Relaxed structures: CsIn5S8

One point defect at a time was put into CsIn5S8: S vacancy (site 3 of 4); In vacancy (site 3 of 3). The perfect cell has 42 atoms. Its lattice was held, and the atoms relaxed.

CsIn5S8 (C2/m), relaxed in r2SCAN+D4:
{"group": "C2/m", "cell": {"a": 19.124, "b": 3.872, "c": 9.326, "beta": 102.45}, "sites": [["Cs", "2a", 0, 0, 0], ["In", "2d", 0, 0.5, 0.5], ["In", "4i", 0.1513, 0, 0.4351], ["In", "4i", 0.209, 0, 0.8406], ["S", "4i", 0.0788, 0.5, 0.305], ["S", "4i", 0.0814, 0, 0.6392], ["S", "4i", 0.1665, 0.5, 0.985], ["S", "4i", 0.2351, 0.5, 0.6523]]}

A neutral S vacancy (site 3 of 4) in CsIn5S8 (C2/m), 42-atom cell, relaxed in r2SCAN:
41
Lattice="2.0026 0 -9.1751 -9.6001 -5.8333 0.0331 -9.6001 5.8333 0.0331" pbc="T T T"
S -10.84 0.099 -8.986
S -1.24 1.845 -9.019
In -11.868 -1.944 -7.725
In -2.626 0.227 -7.561
In -12.226 1.718 -7.528
S -6.688 -3.853 -6.346
S -6.688 -0.036 -6.346
S -6.755 3.889 -6.312
S -3.217 -1.944 -6.219
S -3.292 2.083 -5.971
S -9.967 -1.944 -5.857
S -12.892 -0.138 -5.937
S -0.356 0.01 -5.849
S -9.956 1.934 -5.816
In -15.235 0.034 -5.11
In -5.634 1.91 -5.143
In -5.531 -1.944 -5.018
In -8.607 -3.841 -4.579
In -8.607 -0.048 -4.579
In -8.646 3.889 -4.548
In -11.655 -1.944 -3.929
In -2.013 0.034 -3.943
In -11.613 1.91 -3.91
S -7.423 -1.944 -3.308
S -4.392 -0.002 -3.344
S -13.992 1.947 -3.311
S -7.368 1.938 -3.278
S -16.968 0.007 -3.245
S -13.999 -1.944 -3.085
S -10.516 -3.874 -2.755
S -10.516 -0.015 -2.755
S -10.555 3.889 -2.73
In -5.288 1.938 -1.465
In -14.888 0.007 -1.431
In -4.411 -1.944 -1.078
S -6.331 -0.004 -0.206
S -15.931 1.948 -0.173
S -15.934 -1.944 -0.092
Cs -9.337 -1.944 -0.054
Cs -9.469 1.916 0.024
Cs -19.069 0.029 0.057

A neutral S vacancy (site 3 of 4) in CsIn5S8 (C2/m), 42-atom cell, relaxed in PBEsol:
41
Lattice="1.9534 0 -9.0634 -9.5215 -5.7908 -0.0016 -9.5215 5.7908 -0.0016" pbc="T T T"
S -10.76 0.109 -8.949
S -1.238 1.822 -8.948
In -11.79 -1.93 -7.684
In -2.619 0.216 -7.492
In -12.141 1.714 -7.494
S -6.662 -3.83 -6.338
S -6.662 -0.03 -6.338
S -6.733 3.861 -6.302
S -3.173 -1.93 -6.118
S -12.773 -0.137 -5.893
S -3.251 2.068 -5.891
S -9.894 -1.93 -5.823
S -0.372 0.013 -5.787
S -9.894 1.918 -5.789
In -15.129 0.026 -5.122
In -5.607 1.905 -5.12
In -5.513 -1.93 -5.027
In -8.552 -3.816 -4.55
In -8.552 -0.044 -4.55
In -8.607 3.861 -4.522
In -11.569 -1.93 -3.899
In -2.024 0.04 -3.889
In -11.546 1.89 -3.891
S -7.358 -1.93 -3.278
S -16.856 0.004 -3.256
S -4.406 0.005 -3.322
S -13.927 1.926 -3.323
S -7.334 1.927 -3.254
S -13.931 -1.93 -3.132
S -10.438 -3.847 -2.715
S -10.438 -0.014 -2.715
S -10.507 3.861 -2.692
In -14.766 0.013 -1.472
In -5.245 1.918 -1.47
In -4.422 -1.93 -1.12
S -6.312 -3.853 -0.208
S -6.312 -0.008 -0.208
S -15.815 -1.93 -0.132
Cs -9.233 -1.93 -0.098
Cs -18.869 0.026 -0.03
Cs -9.347 1.904 -0.029

A neutral S vacancy (site 3 of 4) in CsIn5S8 (C2/m), 42-atom cell, relaxed in r2SCAN+D4:
41
Lattice="1.9867 0 -9.1123 -9.5619 -5.8086 0.0246 -9.5619 5.8086 0.0246" pbc="T T T"
S -10.791 0.097 -8.96
S -1.229 1.839 -8.984
In -11.815 -1.936 -7.693
In -2.593 0.211 -7.523
In -12.155 1.725 -7.498
S -6.658 -3.838 -6.315
S -6.658 -0.034 -6.315
S -6.725 3.872 -6.289
S -3.2 -1.936 -6.155
S -12.83 -0.129 -5.901
S -3.268 2.065 -5.925
S -9.914 -1.936 -5.847
S -0.347 0.009 -5.835
S -9.909 1.928 -5.81
In -15.172 0.028 -5.085
In -5.611 1.908 -5.11
In -5.514 -1.936 -4.981
In -8.573 -3.824 -4.555
In -8.573 -0.049 -4.555
In -8.617 3.872 -4.53
In -11.616 -1.936 -3.928
In -2.017 0.034 -3.934
In -11.578 1.902 -3.91
S -7.401 -1.936 -3.272
S -4.385 -0.011 -3.302
S -13.947 1.947 -3.277
S -7.353 1.931 -3.252
S -16.915 0.006 -3.227
S -13.96 -1.936 -3.087
S -10.484 -3.858 -2.745
S -10.484 -0.014 -2.745
S -10.525 3.872 -2.72
In -5.281 1.925 -1.457
In -14.843 0.011 -1.432
In -4.393 -1.936 -1.06
S -6.318 -3.86 -0.193
S -6.318 -0.012 -0.193
S -15.881 -1.936 -0.088
Cs -9.331 -1.936 -0.054
Cs -19.013 0.027 0.041
Cs -9.451 1.909 0.016

A neutral In vacancy (site 3 of 3) in CsIn5S8 (C2/m), 42-atom cell, relaxed in r2SCAN:
41
Lattice="2.0026 0 -9.1751 -9.6001 -5.8333 0.0331 -9.6001 5.8333 0.0331" pbc="T T T"
Cs -7.675 -1.944 -9.073
S -10.761 0.156 -8.97
S -1.161 1.788 -9.003
In -11.81 -1.944 -7.75
In -2.434 0.204 -7.416
In -12.034 1.74 -7.383
S -6.62 -3.856 -6.318
S -6.62 -0.033 -6.318
S -6.691 3.889 -6.248
S -3.168 -1.944 -6.123
S -12.844 -0.206 -5.997
S -3.244 2.151 -6.03
S -9.858 -1.944 -5.914
S -0.297 -0.009 -5.774
S -9.897 1.953 -5.741
In -15.162 0.048 -5.058
In -5.561 1.896 -5.091
In -5.486 -1.944 -4.923
In -8.55 -3.835 -4.559
In -8.55 -0.054 -4.559
In -8.559 3.889 -4.445
In -11.61 -1.944 -4.042
In -1.963 0.026 -3.85
In -11.564 1.919 -3.817
S -4.371 0.114 -3.389
S -13.971 1.831 -3.356
S -7.411 -1.944 -3.269
S -16.946 0.023 -3.18
S -7.346 1.921 -3.214
S -13.914 -1.944 -3.083
S -10.483 -3.835 -2.756
S -10.483 -0.054 -2.756
S -10.55 3.889 -2.624
In -14.731 0.027 -1.487
In -5.131 1.917 -1.52
S -5.111 -1.944 -0.706
S -6.17 -3.685 -0.114
S -15.834 -1.944 -0.149
S -6.17 -0.204 -0.114
Cs -18.88 0.045 0.039
Cs -9.28 1.899 0.006

A neutral In vacancy (site 3 of 3) in CsIn5S8 (C2/m), 42-atom cell, relaxed in PBEsol:
41
Lattice="1.9534 0 -9.0634 -9.5215 -5.7908 -0.0016 -9.5215 5.7908 -0.0016" pbc="T T T"
Cs -7.712 -1.93 -8.965
S -10.69 0.154 -8.928
S -1.169 1.776 -8.927
In -11.74 -1.93 -7.701
In -2.435 0.199 -7.353
In -11.956 1.731 -7.355
S -6.581 -3.829 -6.31
S -6.581 -0.031 -6.31
S -6.666 3.861 -6.243
S -3.124 -1.93 -6.046
S -9.79 -1.93 -5.884
S -12.728 -0.203 -5.939
S -3.206 2.134 -5.937
S -0.301 -0.002 -5.711
S -9.822 1.933 -5.712
In -15.059 0.04 -5.071
In -5.537 1.89 -5.069
In -5.462 -1.93 -4.918
In -8.494 -3.809 -4.536
In -8.494 -0.052 -4.536
In -8.514 3.861 -4.425
In -11.515 -1.93 -3.996
In -1.968 0.028 -3.802
In -11.489 1.903 -3.803
S -4.374 0.092 -3.358
S -13.895 1.838 -3.359
S -7.364 -1.93 -3.243
S -16.82 0.023 -3.191
S -7.298 1.908 -3.19
S -13.842 -1.93 -3.119
S -10.401 -3.812 -2.713
S -10.401 -0.048 -2.713
S -10.471 3.861 -2.598
In -14.621 0.029 -1.522
In -5.1 1.901 -1.52
S -5.101 -1.93 -0.812
S -15.726 -1.93 -0.181
S -6.147 -3.629 -0.127
S -6.147 -0.232 -0.127
Cs -18.687 0.048 -0.053
Cs -9.165 1.882 -0.051

A neutral In vacancy (site 3 of 3) in CsIn5S8 (C2/m), 42-atom cell, relaxed in r2SCAN+D4:
41
Lattice="1.9867 0 -9.1123 -9.5619 -5.8086 0.0246 -9.5619 5.8086 0.0246" pbc="T T T"
Cs -7.628 -1.936 -9.031
S -1.152 1.778 -8.967
S -10.714 0.158 -8.943
In -11.753 -1.936 -7.716
In -2.413 0.195 -7.382
In -11.975 1.741 -7.358
S -6.589 -3.838 -6.29
S -6.589 -0.034 -6.29
S -6.662 3.872 -6.22
S -3.151 -1.936 -6.077
S -12.782 -0.2 -5.963
S -3.22 2.136 -5.988
S -9.807 -1.936 -5.898
S -0.284 -0.011 -5.752
S -9.846 1.947 -5.728
In -5.537 1.891 -5.059
In -15.099 0.046 -5.034
In -5.466 -1.936 -4.886
In -8.516 -3.818 -4.535
In -8.516 -0.055 -4.535
In -8.529 3.872 -4.419
In -11.568 -1.936 -4.03
In -1.964 0.025 -3.838
In -11.526 1.911 -3.813
S -4.365 0.106 -3.36
S -13.927 1.83 -3.335
S -7.388 -1.936 -3.233
S -16.89 0.023 -3.158
S -7.328 1.913 -3.183
S -13.873 -1.936 -3.081
S -10.448 -3.82 -2.742
S -10.448 -0.052 -2.742
S -10.522 3.872 -2.607
In -14.693 0.026 -1.485
In -5.131 1.91 -1.509
S -5.096 -1.936 -0.71
S -6.162 -3.67 -0.112
S -15.785 -1.936 -0.138
S -6.162 -0.202 -0.112
Cs -18.838 0.041 0.033
Cs -9.276 1.895 0.009
